Relaxed structures: PtNi3

In PtNi3, one Pt atom in 8 was replaced by Nb or Re. All runs used one cell of 32 atoms, in which the atoms and the lattice relaxed.

Nb substituting for Pt in PtNi3 (Pm-3m), 1 in 8, spin-polarized, relaxed in r2SCAN:
{"group": "Pm-3m", "cell": {"a": 7.25}, "sites": [["Nb", "1a", 0, 0, 0], ["Ni", "12i", 0, 0.2492, 0.2492], ["Ni", "12j", 0.2503, 0.2503, 0.5], ["Pt", "1b", 0.5, 0.5, 0.5], ["Pt", "3c", 0, 0.5, 0.5], ["Pt", "3d", 0, 0, 0.5]]}

Nb substituting for Pt in PtNi3 (Pm-3m), 1 in 8, spin-polarized, relaxed in PBEsol:
{"group": "Pm-3m", "cell": {"a": 7.202}, "sites": [["Nb", "1a", 0, 0, 0], ["Ni", "12i", 0, 0.2489, 0.2489], ["Ni", "12j", 0.25, 0.25, 0.5], ["Pt", "1b", 0.5, 0.5, 0.5], ["Pt", "3c", 0, 0.5, 0.5], ["Pt", "3d", 0, 0, 0.5]]}

Nb substituting for Pt in PtNi3 (Pm-3m), 1 in 8, spin-polarized, relaxed in r2SCAN+rVV10:
{"group": "Pm-3m", "cell": {"a": 7.222}, "sites": [["Nb", "1a", 0, 0, 0], ["Ni", "12i", 0, 0.2493, 0.2493], ["Ni", "12j", 0.2503, 0.2503, 0.5], ["Pt", "1b", 0.5, 0.5, 0.5], ["Pt", "3c", 0, 0.5, 0.5], ["Pt", "3d", 0, 0, 0.5]]}

Re substituting for Pt in PtNi3 (Pm-3m), 1 in 8, spin-polarized, relaxed in r2SCAN:
{"group": "Pm-3m", "cell": {"a": 7.234}, "sites": [["Ni", "12i", 0, 0.2467, 0.2467], ["Ni", "12j", 0.2502, 0.2502, 0.5], ["Pt", "1b", 0.5, 0.5, 0.5], ["Pt", "3c", 0, 0.5, 0.5], ["Pt", "3d", 0, 0, 0.5], ["Re", "1a", 0, 0, 0]]}

Re substituting for Pt in PtNi3 (Pm-3m), 1 in 8, spin-polarized, relaxed in PBEsol:
{"group": "Pm-3m", "cell": {"a": 7.182}, "sites": [["Ni", "12i", 0, 0.2458, 0.2458], ["Ni", "12j", 0.2497, 0.2497, 0.5], ["Pt", "1b", 0.5, 0.5, 0.5], ["Pt", "3c", 0, 0.5, 0.5], ["Pt", "3d", 0, 0, 0.5], ["Re", "1a", 0, 0, 0]]}

Re substituting for Pt in PtNi3 (Pm-3m), 1 in 8, spin-polarized, relaxed in r2SCAN+rVV10:
{"group": "Pm-3m", "cell": {"a": 7.206}, "sites": [["Ni", "12i", 0, 0.2468, 0.2468], ["Ni", "12j", 0.2502, 0.2502, 0.5], ["Pt", "1b", 0.5, 0.5, 0.5], ["Pt", "3c", 0, 0.5, 0.5], ["Pt", "3d", 0, 0, 0.5], ["Re", "1a", 0, 0, 0]]}
